Crystal record: Pb2Sb2Te3S2 (Cm)

Pb2Sb2Te3S2 was derived from Sn2Sb2Te5 (Cm; itself made from Ge2Sb2Te5 by substitution) by replacing 40% of the Te by S in an ordered pattern, then replacing Sn by Pb.

How was it computed?
The geometry is from r2SCAN (VASP, 500 eV cutoff) under symmetry constraints. Single-point runs followed with the hybrid HSE06 (VASP).

Computing times, on virtual CPUs of a shared Intel Xeon server
Method | k-points | One run
r2SCAN (VASP) | 5×5×4 | not given
r2SCAN (GPAW) | 5×5×4 | 25 min on 8 CPUs
mBJ (VASP) | 5×5×4 | not given
HSE06 (VASP) | 3×3×2 | not given
One run is the wall time to compute the 9-atom cell from scratch, at fixed geometry with those k-points, plus any analysis of its bands, orbitals and charges, which differs between methods.

A machine-learned potential finds that this structure, once disturbed, distorts and gains at least 25 meV per atom. Spin-orbit coupling is left out of the properties listed below, though the crystal holds Pb, Sb and Te. The formation energy's elemental references include the S8 molecule.

Where are the atoms?
The crystal is monoclinic (Cm). Its primitive cell in JSON:
{"lattice_angstrom": [[3.0468, -5.211, -5.0662], [-3.0468, -5.211, -5.0662], [0.0, 10.0237, 0.14]], "species": ["Pb", "Pb", "Sb", "Sb", "S", "S", "Te", "Te", "Te"], "fractional": [[0.5054, 0.5054, 0.9984], [0.7024, 0.7024, 0.8064], [0.8746, 0.8746, 0.6218], [0.0887, 0.0887, 0.406], [0.6317, 0.6317, 0.4232], [0.9702, 0.9702, 0.9516], [0.8253, 0.8253, 0.2176], [0.2046, 0.2046, 0.7833], [0.397, 0.397, 0.5917]]}

What does the calculation predict?
Property | r2SCAN | HSE06
Band gap (eV) | 0.32 | 0.43
Formation energy (eV/atom) | −0.282 | n/a
Volume per atom (Å³) | 33.89 | n/a
Harmonic-mean electron mass (m_e) | 0.268 | n/a

In r2SCAN the gap is indirect; the conduction edge is mainly Sb p and Te p. Local-orbital LDA in the program CP2K disagrees on the volume per atom, giving 30.31 Å³. PBEsol in the program VASP disagrees on the volume per atom, giving 31.22 Å³.

What is known of its stability?
At 0 K, the machine-learned potential MACE-MPA-0 finds it unstable, with imaginary vibration at the zone centre (down to 117i cm⁻¹).